Relaxed structures: Ti2GaN

In Ti2GaN, every N atom was replaced by C or O. Each began in the structure of Ti2GaN, and the atoms and the lattice relaxed within its symmetry.

Ti2GaN (R3m), relaxed in TM (VASP):
{"group": "R3m", "cell": {"a": 2.977, "c": 20.065}, "sites": [["Ga", "3a", 0, 0, 0.5582], ["N", "3a", 0, 0, 0.3901], ["Ti", "3a", 0, 0, 0.7824], ["Ti", "3a", 0, 0, 0.9993]]}

Ti2GaN (R3m), relaxed in HSE06 (our DFT code):
{"group": "R3m", "cell": {"a": 2.965, "c": 20.153}, "sites": [["Ga", "3a", 0, 0, 0.5582], ["N", "3a", 0, 0, 0.3899], ["Ti", "3a", 0, 0, 0.0003], ["Ti", "3a", 0, 0, 0.7816]]}

Ti2GaN (R3m), relaxed in LDA (CP2K):
{"group": "R3m", "cell": {"a": 2.944, "c": 19.757}, "sites": [["Ga", "3a", 0, 0, 0.5582], ["N", "3a", 0, 0, 0.3902], ["Ti", "3a", 0, 0, 0.7819], ["Ti", "3a", 0, 0, 0.9997]]}

Ti2GaC (R3m), relaxed in TM (VASP):
{"group": "R3m", "cell": {"a": 3.046, "c": 20.147}, "sites": [["C", "3a", 0, 0, 0.61], ["Ga", "3a", 0, 0, 0.4421], ["Ti", "3a", 0, 0, 0.2184], ["Ti", "3a", 0, 0, 0.9995]]}

Ti2GaO (R3m), relaxed in PBEsol (our DFT code):
{"group": "R3m", "cell": {"a": 2.912, "c": 20.456}, "sites": [["Ga", "3a", 0, 0, 0.442], ["O", "3a", 0, 0, 0.6094], ["Ti", "3a", 0, 0, 0.0042], ["Ti", "3a", 0, 0, 0.2144]]}

Ti2GaO (R3m), relaxed in HSE06 (our DFT code):
{"group": "R3m", "cell": {"a": 2.887, "c": 20.972}, "sites": [["Ga", "3a", 0, 0, 0.5581], ["O", "3a", 0, 0, 0.3904], ["Ti", "3a", 0, 0, 0.7869], ["Ti", "3a", 0, 0, 0.9946]]}

Ti2GaO (R3m), relaxed in LDA (CP2K):
{"group": "R3m", "cell": {"a": 2.887, "c": 20.245}, "sites": [["Ga", "3a", 0, 0, 0.558], ["O", "3a", 0, 0, 0.3906], ["Ti", "3a", 0, 0, 0.7857], ["Ti", "3a", 0, 0, 0.9957]]}
